Relaxed structures: HfNbAg

In HfNbAg, every Nb atom was replaced by Ti, Cr, Zr or Ta. Each began in the structure of HfNbAg, and the atoms and the lattice relaxed within its symmetry.

HfNbAg (P4/nmm), relaxed in optB88-vdW (VASP):
{"group": "P4/nmm", "origin": 2, "cell": {"a": 3.418, "c": 9.752}, "sites": [["Ag", "2c", 0.25, 0.25, 0.0784], ["Hf", "2c", 0.25, 0.25, 0.7531], ["Nb", "2c", 0.25, 0.25, 0.4218]]}

HfNbAg (P4/nmm), relaxed in HSE03 (our DFT code):
{"group": "P4/nmm", "origin": 2, "cell": {"a": 3.418, "c": 9.756}, "sites": [["Ag", "2c", 0.25, 0.25, 0.0777], ["Hf", "2c", 0.25, 0.25, 0.7515], ["Nb", "2c", 0.25, 0.25, 0.4246]]}

HfNbAg (P4/nmm), relaxed in BLYP (SIESTA):
{"group": "P4/nmm", "origin": 2, "cell": {"a": 3.454, "c": 10.016}, "sites": [["Ag", "2c", 0.25, 0.25, 0.0802], ["Hf", "2c", 0.25, 0.25, 0.7484], ["Nb", "2c", 0.25, 0.25, 0.4229]]}

HfTiAg (P4/nmm), relaxed in PBEsol (our DFT code):
{"group": "P4/nmm", "origin": 2, "cell": {"a": 3.442, "c": 9.192}, "sites": [["Ag", "2c", 0.25, 0.25, 0.0804], ["Hf", "2c", 0.25, 0.25, 0.7499], ["Ti", "2c", 0.25, 0.25, 0.4354]]}

HfTiAg (P4/nmm), relaxed in optB88-vdW (VASP):
{"group": "P4/nmm", "origin": 2, "cell": {"a": 3.474, "c": 9.278}, "sites": [["Ag", "2c", 0.25, 0.25, 0.0824], ["Hf", "2c", 0.25, 0.25, 0.748], ["Ti", "2c", 0.25, 0.25, 0.4358]]}

HfTiAg (P4/nmm), relaxed in mBEEF (VASP):
{"group": "P4/nmm", "origin": 2, "cell": {"a": 3.468, "c": 9.162}, "sites": [["Ag", "2c", 0.25, 0.25, 0.0826], ["Hf", "2c", 0.25, 0.25, 0.75], ["Ti", "2c", 0.25, 0.25, 0.4349]]}

HfTiAg (P4/nmm), relaxed in HSE03 (our DFT code):
{"group": "P4/nmm", "origin": 2, "cell": {"a": 3.473, "c": 9.382}, "sites": [["Ag", "2c", 0.25, 0.25, 0.0811], ["Hf", "2c", 0.25, 0.25, 0.7481], ["Ti", "2c", 0.25, 0.25, 0.437]]}

HfTiAg (P4/nmm), relaxed in HSE06 (our DFT code):
{"group": "P4/nmm", "origin": 2, "cell": {"a": 3.469, "c": 9.385}, "sites": [["Ag", "2c", 0.25, 0.25, 0.0811], ["Hf", "2c", 0.25, 0.25, 0.748], ["Ti", "2c", 0.25, 0.25, 0.4371]]}

HfTiAg (P4/nmm), relaxed in BLYP (SIESTA):
{"group": "P4/nmm", "origin": 2, "cell": {"a": 3.524, "c": 9.477}, "sites": [["Ag", "2c", 0.25, 0.25, 0.084], ["Hf", "2c", 0.25, 0.25, 0.7448], ["Ti", "2c", 0.25, 0.25, 0.4361]]}

HfCrAg (P4/nmm), relaxed in PBEsol (our DFT code):
{"group": "P4/nmm", "origin": 2, "cell": {"a": 2.939, "c": 11.226}, "sites": [["Ag", "2c", 0.25, 0.25, 0.0879], ["Cr", "2c", 0.25, 0.25, 0.4453], ["Hf", "2c", 0.25, 0.25, 0.7172]]}

HfCrAg (P4/nmm), relaxed in optB88-vdW (VASP):
{"group": "P4/nmm", "origin": 2, "cell": {"a": 2.97, "c": 11.359}, "sites": [["Ag", "2c", 0.25, 0.25, 0.0897], ["Cr", "2c", 0.25, 0.25, 0.4456], ["Hf", "2c", 0.25, 0.25, 0.7154]]}

HfCrAg (P4/nmm), relaxed in mBEEF (VASP):
{"group": "P4/nmm", "origin": 2, "cell": {"a": 2.93, "c": 11.333}, "sites": [["Ag", "2c", 0.25, 0.25, 0.0904], ["Cr", "2c", 0.25, 0.25, 0.446], ["Hf", "2c", 0.25, 0.25, 0.714]]}

HfCrAg (P4/nmm), relaxed in HSE03 (our DFT code):
{"group": "P4/nmm", "origin": 2, "cell": {"a": 2.971, "c": 11.403}, "sites": [["Ag", "2c", 0.25, 0.25, 0.0891], ["Cr", "2c", 0.25, 0.25, 0.4454], ["Hf", "2c", 0.25, 0.25, 0.7128]]}

HfCrAg (P4/nmm), relaxed in HSE06 (our DFT code):
{"group": "P4/nmm", "origin": 2, "cell": {"a": 2.969, "c": 11.408}, "sites": [["Ag", "2c", 0.25, 0.25, 0.0891], ["Cr", "2c", 0.25, 0.25, 0.4455], ["Hf", "2c", 0.25, 0.25, 0.7127]]}

HfCrAg (P4/nmm), relaxed in BLYP (SIESTA):
{"group": "P4/nmm", "origin": 2, "cell": {"a": 3.024, "c": 11.624}, "sites": [["Ag", "2c", 0.25, 0.25, 0.0916], ["Cr", "2c", 0.25, 0.25, 0.4457], ["Hf", "2c", 0.25, 0.25, 0.7125]]}

HfZrAg (P4/nmm), relaxed in PBEsol (our DFT code):
{"group": "P4/nmm", "origin": 2, "cell": {"a": 3.342, "c": 10.767}, "sites": [["Ag", "2c", 0.25, 0.25, 0.0708], ["Hf", "2c", 0.25, 0.25, 0.7779], ["Zr", "2c", 0.25, 0.25, 0.4022]]}

HfZrAg (P4/nmm), relaxed in optB88-vdW (VASP):
{"group": "P4/nmm", "origin": 2, "cell": {"a": 3.37, "c": 10.928}, "sites": [["Ag", "2c", 0.25, 0.25, 0.0721], ["Hf", "2c", 0.25, 0.25, 0.7766], ["Zr", "2c", 0.25, 0.25, 0.4019]]}

HfZrAg (P4/nmm), relaxed in mBEEF (VASP):
{"group": "P4/nmm", "origin": 2, "cell": {"a": 3.337, "c": 11.004}, "sites": [["Ag", "2c", 0.25, 0.25, 0.0716], ["Hf", "2c", 0.25, 0.25, 0.7801], ["Zr", "2c", 0.25, 0.25, 0.3982]]}

HfZrAg (P4/nmm), relaxed in HSE03 (our DFT code):
{"group": "P4/nmm", "origin": 2, "cell": {"a": 3.363, "c": 11.188}, "sites": [["Ag", "2c", 0.25, 0.25, 0.0694], ["Hf", "2c", 0.25, 0.25, 0.7808], ["Zr", "2c", 0.25, 0.25, 0.3968]]}

HfZrAg (P4/nmm), relaxed in HSE06 (our DFT code):
{"group": "P4/nmm", "origin": 2, "cell": {"a": 3.361, "c": 11.218}, "sites": [["Ag", "2c", 0.25, 0.25, 0.0691], ["Hf", "2c", 0.25, 0.25, 0.7818], ["Zr", "2c", 0.25, 0.25, 0.3954]]}

HfZrAg (P4/nmm), relaxed in BLYP (SIESTA):
{"group": "P4/nmm", "origin": 2, "cell": {"a": 3.416, "c": 11.194}, "sites": [["Ag", "2c", 0.25, 0.25, 0.0737], ["Hf", "2c", 0.25, 0.25, 0.7738], ["Zr", "2c", 0.25, 0.25, 0.4019]]}

HfTaAg (P4/nmm), relaxed in optB88-vdW (VASP):
{"group": "P4/nmm", "origin": 2, "cell": {"a": 3.418, "c": 9.734}, "sites": [["Ag", "2c", 0.25, 0.25, 0.0786], ["Hf", "2c", 0.25, 0.25, 0.753], ["Ta", "2c", 0.25, 0.25, 0.4226]]}

HfTaAg (P4/nmm), relaxed in mBEEF (VASP):
{"group": "P4/nmm", "origin": 2, "cell": {"a": 3.367, "c": 9.686}, "sites": [["Ag", "2c", 0.25, 0.25, 0.0797], ["Hf", "2c", 0.25, 0.25, 0.7511], ["Ta", "2c", 0.25, 0.25, 0.4239]]}

HfTaAg (P4/nmm), relaxed in HSE03 (our DFT code):
{"group": "P4/nmm", "origin": 2, "cell": {"a": 3.426, "c": 9.739}, "sites": [["Ag", "2c", 0.25, 0.25, 0.0776], ["Hf", "2c", 0.25, 0.25, 0.7527], ["Ta", "2c", 0.25, 0.25, 0.4241]]}

HfTaAg (P4/nmm), relaxed in BLYP (SIESTA):
{"group": "P4/nmm", "origin": 2, "cell": {"a": 3.455, "c": 9.993}, "sites": [["Ag", "2c", 0.25, 0.25, 0.0802], ["Hf", "2c", 0.25, 0.25, 0.7485], ["Ta", "2c", 0.25, 0.25, 0.4235]]}

HfCrAg (P4/nmm), held on the lattice of HfNbAg, relaxed in r2SCAN (our DFT code):
{"group": "P4/nmm", "origin": 2, "cell": {"a": 3.41, "c": 9.73}, "sites": [["Ag", "2c", 0.25, 0.25, 0.0858], ["Cr", "2c", 0.25, 0.25, 0.4305], ["Hf", "2c", 0.25, 0.25, 0.7301]]}

HfCrAg (P4/nmm), held on the lattice of HfNbAg, relaxed in PBEsol (our DFT code):
{"group": "P4/nmm", "origin": 2, "cell": {"a": 3.381, "c": 9.63}, "sites": [["Ag", "2c", 0.25, 0.25, 0.0853], ["Cr", "2c", 0.25, 0.25, 0.4294], ["Hf", "2c", 0.25, 0.25, 0.7305]]}

HfCrAg (P4/nmm), held on the lattice of HfNbAg, relaxed in optB88-vdW (VASP):
{"group": "P4/nmm", "origin": 2, "cell": {"a": 3.418, "c": 9.752}, "sites": [["Ag", "2c", 0.25, 0.25, 0.0882], ["Cr", "2c", 0.25, 0.25, 0.4299], ["Hf", "2c", 0.25, 0.25, 0.7262]]}

HfCrAg (P4/nmm), held on the lattice of HfNbAg, relaxed in mBEEF (VASP):
{"group": "P4/nmm", "origin": 2, "cell": {"a": 3.377, "c": 9.692}, "sites": [["Ag", "2c", 0.25, 0.25, 0.09], ["Cr", "2c", 0.25, 0.25, 0.4319], ["Hf", "2c", 0.25, 0.25, 0.7262]]}

HfCrAg (P4/nmm), held on the lattice of HfNbAg, relaxed in HSE03 (our DFT code):
{"group": "P4/nmm", "origin": 2, "cell": {"a": 3.419, "c": 9.751}, "sites": [["Ag", "2c", 0.25, 0.25, 0.0884], ["Cr", "2c", 0.25, 0.25, 0.433], ["Hf", "2c", 0.25, 0.25, 0.7244]]}

HfCrAg (P4/nmm), held on the lattice of HfNbAg, relaxed in HSE06 (our DFT code):
{"group": "P4/nmm", "origin": 2, "cell": {"a": 3.424, "c": 9.715}, "sites": [["Ag", "2c", 0.25, 0.25, 0.0887], ["Cr", "2c", 0.25, 0.25, 0.4326], ["Hf", "2c", 0.25, 0.25, 0.724]]}

HfCrAg (P4/nmm), held on the lattice of HfNbAg, relaxed in BLYP (SIESTA):
{"group": "P4/nmm", "origin": 2, "cell": {"a": 3.454, "c": 10.017}, "sites": [["Ag", "2c", 0.25, 0.25, 0.0916], ["Cr", "2c", 0.25, 0.25, 0.4312], ["Hf", "2c", 0.25, 0.25, 0.7185]]}
